Relaxed structures: CoZnO2

One point defect at a time was put into CoZnO2: Co-on-Zn antisite; O interstitial. The perfect cell has 32 atoms. Its lattice was held, and the atoms relaxed.

A neutral Co-on-Zn antisite in CoZnO2 (P-4m2), 32-atom cell, spin-polarized, relaxed in PBEsol:
{"group": "I-4", "cell": {"a": 6.314, "c": 18.336}, "sites": [["Co", "2c", 0, 0.5, 0.25], ["Co", "8g", 0.2402, 0.7445, 0.1266], ["Co", "8g", 0.2462, 0.7473, 0.3744], ["O", "8g", 0.0002, 0.7474, 0.4374], ["O", "8g", 0.0018, 0.7484, 0.6851], ["O", "8g", 0.0026, 0.2469, 0.9341], ["O", "8g", 0.0029, 0.251, 0.1884], ["Zn", "2a", 0, 0, 0], ["Zn", "2b", 0, 0, 0.5], ["Zn", "2d", 0, 0.5, 0.75], ["Zn", "4e", 0, 0, 0.2526], ["Zn", "4f", 0, 0.5, 0.5034]]}

A neutral O interstitial in CoZnO2 (P-4m2), 32-atom cell, spin-polarized, relaxed in PBEsol:
33
Lattice="-6.3141 0 0 0 -6.3141 0 3.1571 3.1571 9.1679" pbc="T T T"
Co -3.164 -6.263 0.093
Co -3.164 -3.148 0.094
O -0.007 -4.707 0.899
O -3.164 -4.705 1.209
O -3.164 -1.548 1.152
O -0.007 -1.55 1.188
Zn -4.838 -4.706 2.21
Zn -1.49 -4.706 2.21
Zn -4.758 -1.549 2.306
Zn -1.571 -1.549 2.306
O -4.774 -3.151 3.423
O -1.555 -3.151 3.423
O -4.774 0.052 3.423
O -1.555 0.052 3.423
Co -3.164 -3.101 4.497
Co -3.164 0.002 4.497
Co -0.007 -3.166 4.57
Co -0.007 0.067 4.57
O -3.164 1.608 5.463
O -0.007 -1.549 5.641
O -3.164 -1.549 5.681
O -0.007 1.608 5.75
Zn -1.567 -1.55 6.826
Zn 1.553 -1.55 6.826
Zn -1.594 1.608 6.851
Zn 1.579 1.608 6.851
O -3.164 1.607 7.985
O -1.478 -3.002 8.115
O 1.463 -3.002 8.115
O -1.477 -0.097 8.115
O 1.463 -0.097 8.115
Co -3.164 -3.2 8.987
Co -3.164 0.1 8.986
